Relaxed structures: Sn3Ge3N8

In Sn3Ge3N8, a fraction x of the Ge atoms was replaced by Si. Every composition used one cell of 14 atoms with 3 of these sites, and the atoms and the lattice relaxed.

Sn3Ge3N8 (Imm2), relaxed in HSE06:
{"group": "Imm2", "cell": {"a": 6.075, "b": 6.131, "c": 8.602}, "sites": [["Ge", "2b", 0, 0.5, 0.7441], ["Ge", "4c", 0.2463, 0.5, 0.3736], ["N", "4c", 0.2352, 0.5, 0.1454], ["N", "4c", 0.2469, 0, 0.1125], ["N", "4d", 0, 0.2322, 0.874], ["N", "4d", 0, 0.2809, 0.3713], ["Sn", "2a", 0, 0, 0.5037], ["Sn", "4d", 0, 0.2497, 0.1243]]}

Sn3Ge3N8 (Imm2), relaxed in r2SCAN:
{"group": "Imm2", "cell": {"a": 6.096, "b": 6.157, "c": 8.637}, "sites": [["Ge", "2b", 0, 0.5, 0.7439], ["Ge", "4c", 0.2462, 0.5, 0.3735], ["N", "4c", 0.2352, 0.5, 0.1454], ["N", "4c", 0.247, 0, 0.1128], ["N", "4d", 0, 0.232, 0.8742], ["N", "4d", 0, 0.2813, 0.3711], ["Sn", "2a", 0, 0, 0.5036], ["Sn", "4d", 0, 0.2497, 0.1242]]}

Sn3SiGe2N8 (Cm), relaxed in HSE06:
{"group": "Cm", "cell": {"a": 10.425, "b": 6.085, "c": 6.019, "beta": 125.18}, "sites": [["Ge", "2a", 0.1259, 0, 0.8725], ["Ge", "2a", 0.2574, 0.5, 0.2594], ["N", "2a", 0.3472, 0, 0.6087], ["N", "2a", 0.3533, 0, 0.0877], ["N", "2a", 0.3888, 0.5, 0.6427], ["N", "2a", 0.3948, 0.5, 0.1442], ["N", "4b", 0.1271, 0.2149, 0.6188], ["N", "4b", 0.1272, 0.2281, 0.1344], ["Si", "2a", 0.1267, 0, 0.3827], ["Sn", "2a", 0.4953, 0, 0.4941], ["Sn", "4b", 0.3759, 0.2503, 0.8758]]}

Sn3Si2GeN8 (Cm), relaxed in PBEsol:
{"group": "Cm", "cell": {"a": 10.376, "b": 6.059, "c": 5.993, "beta": 125.14}, "sites": [["Ge", "2a", 0.1261, 0, 0.8716], ["N", "2a", 0.3467, 0, 0.6076], ["N", "2a", 0.3533, 0, 0.088], ["N", "2a", 0.3826, 0.5, 0.6268], ["N", "2a", 0.3889, 0.5, 0.148], ["N", "4b", 0.1272, 0.214, 0.6184], ["N", "4b", 0.1316, 0.239, 0.139], ["Si", "2a", 0.1272, 0, 0.385], ["Si", "2a", 0.2572, 0.5, 0.2592], ["Sn", "2a", 0.4963, 0, 0.4953], ["Sn", "4b", 0.3771, 0.2512, 0.8768]]}

Sn3Si3N8 (Imm2), relaxed in PBEsol:
{"group": "Imm2", "cell": {"a": 5.932, "b": 6.016, "c": 8.402}, "sites": [["N", "4c", 0.2384, 0.5, 0.1549], ["N", "4c", 0.2418, 0.5, 0.609], ["N", "4d", 0, 0.2353, 0.8672], ["N", "4d", 0, 0.2898, 0.3745], ["Si", "2b", 0, 0.5, 0.7409], ["Si", "4c", 0.242, 0.5, 0.3739], ["Sn", "2a", 0, 0, 0.5048], ["Sn", "4d", 0, 0.2491, 0.1226]]}

Sn3Si3N8 (Imm2), relaxed in r2SCAN:
{"group": "Imm2", "cell": {"a": 5.935, "b": 6.018, "c": 8.384}, "sites": [["N", "4c", 0.2377, 0.5, 0.1547], ["N", "4c", 0.2424, 0.5, 0.6094], ["N", "4d", 0, 0.2367, 0.8674], ["N", "4d", 0, 0.2894, 0.3744], ["Si", "2b", 0, 0.5, 0.7406], ["Si", "4c", 0.2404, 0.5, 0.3736], ["Sn", "2a", 0, 0, 0.5055], ["Sn", "4d", 0, 0.2491, 0.1223]]}
